Crystal record: IrCu2Al (F-43m)

This crystal was modelled from PtCu2Al (F-43m) by replacing Pt by Ir.

r2SCAN: meta-GGA DFT (our DFT code), gave the structure
HSE06: hybrid DFT (our DFT code), relaxed for itself
PBEsol: plane-wave DFT (our DFT code), relaxed for itself
RPA@r2SCAN: random-phase approximation (VASP), at the r2SCAN geometry

Computing times, on virtual CPUs of a shared AMD EPYC server
Method | k-points | One run
r2SCAN (our DFT code) | 11×11×11 | 23 s on 1 CPU
r2SCAN (VASP) | 11×11×11 | not given
PBEsol (our DFT code) | 11×11×11 | 21 s on 1 CPU
r2SCAN+rVV10 (our DFT code) | 11×11×11 | 16 s on 1 CPU
HSE06 (our DFT code) | 9×9×9 | 26 s on 4 CPUs
HSE12s (our DFT code) | 9×9×9 | 31 s on 4 CPUs
RPA@r2SCAN (VASP) | n/a | not given
One run is the wall time to compute the 4-atom cell from scratch, at fixed geometry with those k-points, plus any analysis of its bands, orbitals and charges, which differs between methods. The RPA's time for a cell covers about twenty starts of its program, on the primitive cell and several k-meshes, which count as one run.

A machine-learned potential finds that this structure, once disturbed, distorts and gains at least 17 meV per atom. The RPA's numerical error is about 5 meV per atom in a crystal with a clear gap and 15 in one without, or at times three times that, so it doesn't resolve smaller differences. The Fermi velocity is from interpolated bands, which at times puts it 10 to 20% too low. HSE06 tends to make a metal's bands too wide and its moments too large, so a GGA is often nearer to measurement. The density of states is a broadened average over interpolated bands, and can be 20% or more from the value at the Fermi level itself.

{"space_group": "F-43m (No. 216)", "abc_angstrom": [5.887, 5.887, 5.887], "angles": [90, 90, 90], "sites": [["Al", "4d", 0.25, 0.25, 0.75], ["Cu", "4a", 0, 0, 0], ["Cu", "4c", 0.25, 0.25, 0.25], ["Ir", "4b", 0, 0, 0.5]]}

At 0 K, r2SCAN finds no imaginary vibration at the zone centre, though PBEsol finds almost no stiffness against one strain.

Property | r2SCAN | HSE06 | PBEsol | RPA@r2SCAN
Formation energy (eV/atom) | −0.339 | −0.364 | −0.293 | −0.314
Volume per atom (Å³) | 12.75 | 12.89 | 12.66 | n/a
Density of states at E_F (states/eV per atom) | 0.34 | 0.28 | 0.36 | n/a
Highest phonon at Γ (cm⁻¹) | 313 | 304 | 313 | n/a
Mean Fermi velocity (10⁵ m/s) | 7.5 | 9.2 | 7.2 | n/a

It has no band gap in r2SCAN. It has none in HSE06 or HSE12s either.